Crystal record: V4Mo3Ir (P4/mmm)

V4Mo3Ir was modelled from V4Mo3Co (P4/mmm) by replacing Co by Ru, then replacing Ru by Ir.

The geometry is from r2SCAN (VASP, 500 eV cutoff) under symmetry constraints. Values from PBEsol (GPAW), the machine-learned potential SevenNet-0 and LDA (VASP) follow a separate relaxation.

Computing times, on virtual CPUs of a shared Intel Xeon server
Method | k-points | One run
r2SCAN (VASP) | 13×13×3 | not given
PBEsol (GPAW) | 13×13×3 | 2.3 min on 6 CPUs
LDA (VASP) | 13×13×3 | not given
LAK (VASP) | 13×13×3 | not given
OFR2 (VASP) | 13×13×3 | not given
SevenNet-0 | n/a | under 1 s on 1 CPU
One run is the wall time to compute the 8-atom cell from scratch, at fixed geometry with those k-points, plus any analysis of its bands, orbitals and charges, which differs between methods.

Optical values are for the mean permittivity over polarisations, from direct transitions, broadened by 0.1 eV or more, and lack excitons, local fields and phonons. They have a k-mesh of their own (20×20×4), which can leave them a few per cent off. Free electrons have Gaussian fillings of 0.2 eV here, and an assumed damping of 0.1 eV. In tests on known metals, the reflectance of orange or red light was typically 5 points off, but up to 30 in coloured ones such as copper and gold. In tests on known crystals, the index and extinction at 193 nm were typically 0.1 off, and at times 0.6. The density of states is a broadened average over interpolated bands, and can be 20% or more from the value at the Fermi level itself.

The crystal is tetragonal (P4/mmm). Its primitive cell in fractional coordinates:
a, b, c = 3.047, 3.047, 12.243 Å; α, β, γ = 90°, 90°, 90°
V 0 0 0.1257
V 0 0 0.8743
V 0 0 0.371
V 0 0 0.629
Ir 0.5 0.5 0.5
Mo 0.5 0.5 0
Mo 0.5 0.5 0.252
Mo 0.5 0.5 0.748

Property | r2SCAN | PBEsol | SevenNet-0 | LDA
Formation energy (eV/atom) | −0.242 | −0.199 | −0.276 | −0.205
Volume per atom (Å³) | 14.21 | 13.94 | 14.32 | 13.63
Reflectance at 589 nm (%) | 63.3 | 60.5 | n/a | 65.6
Refractive index at 589 nm | 3.45 | 3.20 | n/a | 3.53
Extinction coefficient at 193 nm | 2.85 | 2.54 | n/a | 2.89
Bulk modulus (GPa) | n/a | n/a | 256 | n/a
Density of states at E_F (states/eV per atom) | 0.83 | 0.88 | n/a | 0.87

It has no band gap in r2SCAN, and the states at the Fermi level are mainly V d and Mo d. In VASP, PBEsol gives a refractive index at 589 nm of 3.51 (while in GPAW it gives 3.20) and an extinction coefficient at 193 nm of 2.82 (while in GPAW it gives 2.54).

At 0 K, SevenNet-0 finds no imaginary vibration in a supercell of 32 atoms.